Relaxed structures: HfSHBr

In a sheet of HfSHBr, one Hf atom in 9 was replaced by Nb, In or Ta. All runs used one cell of 36 atoms, in which the atoms and the in-plane lattice relaxed.

A sheet of HfSHBr, relaxed in r2SCAN (VASP):
36
Lattice="10.5678 0 0 -5.2839 9.1519 0 0 0 16.5067" pbc="T T F"
Br 0 0 6.495
Br 3.523 0 6.495
Br 7.045 0 6.495
Br -1.761 3.051 6.495
Br 1.761 3.051 6.495
Br 5.284 3.051 6.495
Br -3.523 6.101 6.495
Br 0 6.101 6.495
Br 3.523 6.101 6.495
H 0 2.034 8.299
H 3.523 2.034 8.299
H 7.045 2.034 8.299
H -1.761 5.084 8.299
H 1.761 5.084 8.299
H 5.284 5.084 8.299
H -3.523 8.135 8.299
H 0 8.135 8.299
H 3.523 8.135 8.299
Hf 1.761 1.017 8.473
Hf 5.284 1.017 8.473
Hf 8.806 1.017 8.473
Hf 0 4.068 8.473
Hf 3.523 4.068 8.473
Hf 7.045 4.068 8.473
Hf -1.761 7.118 8.473
Hf 1.761 7.118 8.473
Hf 5.284 7.118 8.473
S 0 0 9.993
S 3.523 0 9.993
S 7.045 0 9.993
S -1.761 3.051 9.993
S 1.761 3.051 9.993
S 5.284 3.051 9.993
S -3.523 6.101 9.993
S 0 6.101 9.993
S 3.523 6.101 9.993

A sheet of HfSHBr, relaxed in PBEsol (GPAW):
36
Lattice="10.4917 0 0 -5.2459 9.0861 0 0 0 16.5067" pbc="T T F"
Br 0 0 6.504
Br 3.497 0 6.504
Br 6.994 0 6.504
Br -1.749 3.029 6.504
Br 1.749 3.029 6.504
Br 5.246 3.029 6.504
Br -3.497 6.057 6.504
Br 0 6.057 6.504
Br 3.497 6.057 6.504
H 0 2.019 8.297
H 3.497 2.019 8.297
H 6.994 2.019 8.297
H -1.749 5.048 8.297
H 1.749 5.048 8.297
H 5.246 5.048 8.297
H -3.497 8.077 8.297
H 0 8.077 8.297
H 3.497 8.077 8.297
Hf 1.749 1.01 8.461
Hf 5.246 1.01 8.461
Hf 8.743 1.01 8.461
Hf 0 4.038 8.461
Hf 3.497 4.038 8.461
Hf 6.994 4.038 8.461
Hf -1.749 7.067 8.461
Hf 1.749 7.067 8.461
Hf 5.246 7.067 8.461
S 0 0 9.997
S 3.497 0 9.997
S 6.994 0 9.997
S -1.749 3.029 9.997
S 1.749 3.029 9.997
S 5.246 3.029 9.997
S -3.497 6.057 9.997
S 0 6.057 9.997
S 3.497 6.057 9.997

Nb substituting for Hf in a sheet of HfSHBr, 1 in 9, spin-polarized, relaxed in r2SCAN (VASP):
36
Lattice="10.5362 0 0 -5.2681 9.1246 0 0 0 16.5067" pbc="T T F"
Br -1.747 3.036 6.492
Br 5.259 3.036 6.492
Br 1.756 3.07 6.47
Br -3.512 6.093 6.492
Br 0.003 6.085 6.492
Br 3.509 6.085 6.492
Br -1.731 9.11 6.47
Br 1.756 9.121 6.492
Br 5.243 9.11 6.47
H 0.056 1.996 8.315
H 3.457 1.996 8.315
H 7.024 2.022 8.291
H -1.751 5.072 8.291
H 1.756 5.065 8.304
H 5.263 5.072 8.291
H -0.004 8.113 8.304
H 3.516 8.113 8.304
H -3.512 8.175 8.315
Hf 5.26 1.008 8.461
Hf 8.788 1.008 8.461
Hf 0.009 4.051 8.461
Hf 3.503 4.051 8.461
Hf 7.024 4.055 8.46
Hf -1.755 7.107 8.461
Hf 1.756 7.097 8.47
Hf 5.267 7.107 8.461
Nb 1.756 1.014 8.571
S 0.008 0.005 10.018
S 3.504 0.005 10.018
S 7.024 0.002 9.991
S -1.749 3.038 9.982
S 1.756 3.033 10.018
S 5.262 3.038 9.982
S -3.512 6.091 9.982
S -0.001 6.082 9.991
S 3.513 6.082 9.991

Nb substituting for Hf in a sheet of HfSHBr, 1 in 9, spin-polarized, relaxed in PBEsol (GPAW):
36
Lattice="10.4496 0 0 -5.2248 9.0496 0 0 0 16.5067" pbc="T T F"
Br -1.733 3.012 6.499
Br 1.742 3.033 6.487
Br 5.216 3.012 6.499
Br -3.483 6.043 6.499
Br 0.003 6.035 6.5
Br 3.48 6.035 6.5
Br -1.728 9.042 6.487
Br 1.742 9.046 6.5
Br 5.211 9.042 6.487
H 0.058 1.978 8.313
H 3.425 1.978 8.313
H 6.966 2.005 8.289
H -1.737 5.03 8.289
H 1.742 5.024 8.302
H 5.22 5.03 8.289
H -0.003 8.046 8.302
H 3.486 8.046 8.302
H -3.483 8.111 8.313
Hf 6.966 4.022 8.446
Nb 1.742 1.006 8.541
Hf 5.215 1.001 8.453
Hf 8.718 1.001 8.453
Hf 0.009 4.016 8.453
Hf 3.474 4.016 8.453
Hf -1.742 7.049 8.453
Hf 1.742 7.039 8.457
Hf 5.226 7.049 8.453
S 0.021 0.012 10.014
S 3.462 0.012 10.014
S 6.966 0.002 9.998
S -1.736 3.013 9.989
S 1.742 2.992 10.014
S 5.219 3.013 9.989
S -3.483 6.04 9.989
S -0.002 6.032 9.998
S 3.485 6.032 9.998

In substituting for Hf in a sheet of HfSHBr, 1 in 9, spin-polarized, relaxed in r2SCAN (VASP):
36
Lattice="10.6376 0 0 -5.3188 9.2125 0 0 0 16.5067" pbc="T T F"
Br -1.768 3.068 6.412
Br 5.314 3.068 6.412
Br -3.546 6.148 6.412
Br 0.005 6.145 6.44
Br 3.541 6.145 6.44
Br 1.773 9.206 6.44
Br 1.773 3.109 6.533
Br -1.739 9.193 6.533
Br 5.285 9.193 6.533
H 7.092 2.032 8.211
H -1.76 5.126 8.211
H 5.306 5.126 8.211
Hf 7.092 4.094 8.349
H 1.773 5.134 8.268
H 0.014 8.181 8.268
H 3.532 8.181 8.268
Hf 5.313 1.035 8.381
Hf 8.87 1.035 8.381
H -0.064 2.084 8.37
H 3.61 2.084 8.37
Hf -0.007 4.084 8.381
Hf 3.553 4.084 8.381
Hf -1.786 7.164 8.381
Hf 1.773 7.165 8.395
Hf 5.331 7.164 8.381
H -3.546 8.115 8.37
In 1.773 1.024 9.814
S 7.092 0.005 9.897
S 5.369 3.1 9.9
S 8.814 3.1 9.9
S -0.004 6.139 9.897
S 3.55 6.139 9.897
S 7.092 6.083 9.9
S 1.773 3.399 10.132
S -1.489 9.049 10.132
S 5.035 9.049 10.132

In substituting for Hf in a sheet of HfSHBr, 1 in 9, spin-polarized, relaxed in PBEsol (GPAW):
36
Lattice="10.5498 0 0 -5.2749 9.1364 0 0 0 16.5067" pbc="T T F"
Br -1.749 3.04 6.425
Br 5.266 3.04 6.425
Br -3.517 6.101 6.425
Br 1.758 3.078 6.533
Br 0.004 6.093 6.45
Br 3.513 6.093 6.45
Br -1.73 9.12 6.533
Br 1.758 9.132 6.45
Br 5.246 9.12 6.533
H 7.033 2.016 8.215
H -1.746 5.083 8.215
H 5.262 5.083 8.215
Hf 7.033 4.061 8.34
H 1.758 5.086 8.264
H 0.009 8.116 8.264
H 3.507 8.116 8.264
Hf 5.268 1.025 8.372
Hf 8.799 1.025 8.372
H -0.018 2.041 8.37
H 3.534 2.041 8.37
Hf -0.004 4.05 8.372
Hf 3.521 4.05 8.372
Hf -1.77 7.108 8.372
Hf 1.758 7.106 8.38
Hf 5.287 7.108 8.372
H -3.517 8.101 8.37
In 1.758 1.015 9.801
S 7.033 0 9.901
S 5.319 3.071 9.901
S 8.747 3.071 9.901
S 7.033 6.04 9.901
S 0 6.091 9.901
S 3.517 6.091 9.901
S 1.758 3.392 10.135
S -1.458 8.963 10.135
S 4.975 8.963 10.135

Ta substituting for Hf in a sheet of HfSHBr, 1 in 9, spin-polarized, relaxed in r2SCAN (VASP):
36
Lattice="10.5281 0 0 -5.2641 9.1176 0 0 0 16.5067" pbc="T T F"
Br -1.747 3.035 6.486
Br 5.256 3.035 6.486
Br 1.755 3.058 6.474
Br -3.509 6.088 6.486
Br 0.004 6.081 6.491
Br 3.505 6.081 6.491
Br -1.739 9.108 6.474
Br 1.755 9.113 6.491
Br 5.248 9.108 6.474
H 0.054 1.995 8.309
H 3.456 1.995 8.309
H 7.019 2.019 8.286
H -1.749 5.069 8.286
H 1.755 5.058 8.305
H 5.258 5.069 8.286
H -0.007 8.108 8.305
H 3.516 8.108 8.305
H -3.509 8.167 8.309
Hf 5.255 1.009 8.459
Hf 8.782 1.009 8.459
Hf 0.008 4.047 8.459
Hf 3.501 4.047 8.459
Hf 7.019 4.052 8.455
Hf -1.756 7.101 8.459
Hf 1.755 7.091 8.472
Hf 5.265 7.101 8.459
Ta 1.755 1.013 8.608
S 0.013 0.007 10.023
S 3.497 0.007 10.023
S 7.019 0.003 9.992
S -1.75 3.037 9.981
S 1.755 3.024 10.023
S 5.26 3.037 9.981
S -3.509 6.083 9.981
S -0.003 6.077 9.992
S 3.512 6.077 9.992

Ta substituting for Hf in a sheet of HfSHBr, 1 in 9, spin-polarized, relaxed in PBEsol (GPAW):
36
Lattice="10.4442 0 0 -5.2221 9.045 0 0 0 16.5067" pbc="T T F"
Br -1.733 3.01 6.493
Br 1.741 3.022 6.489
Br 5.214 3.01 6.493
Br -3.481 6.039 6.493
Br 0.003 6.032 6.498
Br 3.478 6.032 6.498
Br -1.735 9.042 6.489
Br 1.741 9.041 6.498
Br 5.216 9.042 6.489
H 0.055 1.978 8.308
H 3.427 1.978 8.308
H 6.963 2.005 8.284
H -1.736 5.028 8.284
H 1.741 5.02 8.304
H 5.217 5.028 8.284
H -0.004 8.042 8.304
H 3.485 8.042 8.304
H -3.481 8.103 8.308
Hf 6.963 4.02 8.441
Hf 5.214 1.001 8.452
Hf 8.712 1.001 8.452
Hf 0.007 4.015 8.452
Hf 3.474 4.015 8.452
Hf -1.742 7.044 8.452
Hf 1.741 7.035 8.458
Hf 5.223 7.044 8.452
Ta 1.741 1.005 8.569
S 0.024 0.014 10.02
S 3.458 0.014 10.02
S 6.963 0.003 10
S -1.737 3.013 9.988
S 1.741 2.988 10.02
S 5.219 3.013 9.988
S -3.481 6.034 9.988
S -0.002 6.029 10
S 3.484 6.029 10
